Relaxed structures: Ta4BC

Shear strain was applied to Ta4BC between [001] and [100]. The strain is the decrease of the right angle between them, in hundredths of a radian. Only the atoms relaxed in the strained cells.

Ta4BC (I422), unstable to distortion according to a learned potential, relaxed in PBE (our DFT code):
{"group": "I422", "cell": {"a": 5.683, "c": 4.973}, "sites": [["B", "2b", 0, 0, 0.5], ["C", "2a", 0, 0, 0], ["Ta", "8j", 0.1703, 0.3297, 0.25]]}

Ta4BC (I422), +2.25% shear strain between [001] and [100], relaxed in r2SCAN (our DFT code):
{"group": "C2", "cell": {"a": 7.436, "b": 5.669, "c": 4.94, "beta": 130.34}, "sites": [["B", "2b", 0, 0.9998, 0.5], ["C", "2a", 0, 0.9996, 0], ["Ta", "4c", 0.1692, 0.3305, 0.4196], ["Ta", "4c", 0.1699, 0.6698, 0.9203]]}

Ta4BC (I422), +2.25% shear strain between [001] and [100], relaxed in PBEsol (Quantum ESPRESSO):
{"group": "C2", "cell": {"a": 7.394, "b": 5.632, "c": 4.918, "beta": 130.39}, "sites": [["B", "2b", 0, 0.9997, 0.5], ["C", "2a", 0, 0.9997, 0], ["Ta", "4c", 0.1698, 0.33, 0.4203], ["Ta", "4c", 0.1704, 0.6703, 0.9209]]}

Ta4BC (I422), +2.25% shear strain between [001] and [100], relaxed in PBE (our DFT code):
{"group": "C2", "cell": {"a": 7.468, "b": 5.683, "c": 4.974, "beta": 130.46}, "sites": [["B", "2b", 0, 0.9997, 0.5], ["C", "2a", 0, 0.9997, 0], ["Ta", "4c", 0.17, 0.3298, 0.4205], ["Ta", "4c", 0.1706, 0.6705, 0.9212]]}

Ta4BC (I422), +4.5% shear strain between [001] and [100], relaxed in r2SCAN (our DFT code):
{"group": "C2", "cell": {"a": 7.352, "b": 5.669, "c": 4.941, "beta": 129.6}, "sites": [["B", "2b", 0, 0.9996, 0.5], ["C", "2a", 0, 0.9993, 0], ["Ta", "4c", 0.1689, 0.3305, 0.4196], ["Ta", "4c", 0.1702, 0.6701, 0.921]]}

Ta4BC (I422), +4.5% shear strain between [001] and [100], relaxed in PBEsol (Quantum ESPRESSO):
{"group": "C2", "cell": {"a": 7.31, "b": 5.632, "c": 4.919, "beta": 129.66}, "sites": [["B", "2b", 0, 0.9994, 0.5], ["C", "2a", 0, 0.9995, 0], ["Ta", "4c", 0.1694, 0.3299, 0.4204], ["Ta", "4c", 0.1707, 0.6707, 0.9218]]}

Ta4BC (I422), +4.5% shear strain between [001] and [100], relaxed in PBE (our DFT code):
{"group": "C2", "cell": {"a": 7.384, "b": 5.683, "c": 4.975, "beta": 129.73}, "sites": [["B", "2b", 0, 0.9994, 0.5], ["C", "2a", 0, 0.9995, 0], ["Ta", "4c", 0.1696, 0.3297, 0.4206], ["Ta", "4c", 0.1709, 0.6708, 0.922]]}

Ta4BC (I422), +6.75% shear strain between [001] and [100], relaxed in r2SCAN (our DFT code):
{"group": "C2", "cell": {"a": 7.268, "b": 5.669, "c": 4.943, "beta": 128.86}, "sites": [["B", "2b", 0, 0.9992, 0.5], ["C", "2a", 0, 0.9991, 0], ["Ta", "4c", 0.1684, 0.3304, 0.4195], ["Ta", "4c", 0.1704, 0.6704, 0.9216]]}

Ta4BC (I422), +6.75% shear strain between [001] and [100], relaxed in PBEsol (Quantum ESPRESSO):
{"group": "C2", "cell": {"a": 7.227, "b": 5.632, "c": 4.921, "beta": 128.92}, "sites": [["B", "2b", 0, 0.9989, 0.5], ["C", "2a", 0, 0.9994, 0], ["Ta", "4c", 0.169, 0.3298, 0.4205], ["Ta", "4c", 0.171, 0.671, 0.9226]]}

Ta4BC (I422), +6.75% shear strain between [001] and [100], relaxed in PBE (our DFT code):
{"group": "C2", "cell": {"a": 7.3, "b": 5.683, "c": 4.976, "beta": 128.99}, "sites": [["B", "2b", 0, 0.9989, 0.5], ["C", "2a", 0, 0.9994, 0], ["Ta", "4c", 0.1692, 0.3296, 0.4207], ["Ta", "4c", 0.1712, 0.6712, 0.9228]]}
